Relaxed structures: HfO2

In HfO2, every Hf atom was replaced by Ti, Zr or Sn. Each began in the structure of HfO2, and the atoms and the lattice relaxed within its symmetry.

SnO2 (P42/nmc), unstable to distortion according to a learned potential, relaxed in PBE (GPAW) (doubtful):
{"group": "P4_2/nmc", "origin": 2, "cell": {"a": 3.585, "c": 5.518}, "sites": [["O", "4d", 0.25, 0.25, 0.4266], ["Sn", "2b", 0.25, 0.75, 0.75]]}

TiO2 (P42/nmc), held on the lattice of HfO2, relaxed in PBE (GPAW):
{"group": "P4_2/nmc", "origin": 2, "cell": {"a": 3.605, "c": 5.229}, "sites": [["O", "4d", 0.25, 0.25, 0.3971], ["Ti", "2b", 0.25, 0.75, 0.75]]}
